Relaxed structures: BaMg4Si3

One point defect at a time was put into BaMg4Si3: Ba vacancy; H interstitial. The perfect cell has 32 atoms. Its lattice was held, and the atoms relaxed.

BaMg4Si3 (P4/mmm), relaxed in PBEsol (VASP):
{"group": "P4/mmm", "cell": {"a": 4.577, "c": 8.539}, "sites": [["Ba", "1a", 0, 0, 0], ["Mg", "4i", 0, 0.5, 0.3171], ["Si", "1b", 0, 0, 0.5], ["Si", "2h", 0.5, 0.5, 0.1413]]}

A neutral Ba vacancy in BaMg4Si3 (P4/mmm), 32-atom cell, relaxed in PBEsol (VASP):
{"group": "I4/mmm", "cell": {"a": 9.154, "c": 17.078}, "sites": [["Ba", "2b", 0, 0, 0.5], ["Ba", "4c", 0, 0.5, 0], ["Mg", "16n", 0, 0.2432, 0.1538], ["Mg", "16n", 0, 0.2504, 0.3397], ["Si", "4d", 0, 0.5, 0.25], ["Si", "4e", 0, 0, 0.25], ["Si", "16m", 0.2474, 0.2474, 0.4306]]}

A neutral H interstitial in BaMg4Si3 (P4/mmm), 32-atom cell, relaxed in PBEsol (VASP):
{"group": "I4/mmm", "cell": {"a": 9.154, "c": 17.078}, "sites": [["Ba", "8f", 0.25, 0.25, 0.25], ["H", "2b", 0, 0, 0.5], ["Mg", "16n", 0, 0.2423, 0.4116], ["Mg", "16n", 0, 0.2502, 0.0908], ["Si", "4e", 0, 0, 0.1794], ["Si", "4e", 0, 0, 0.3188], ["Si", "8g", 0, 0.5, 0.1794], ["Si", "8h", 0.2467, 0.2467, 0]]}
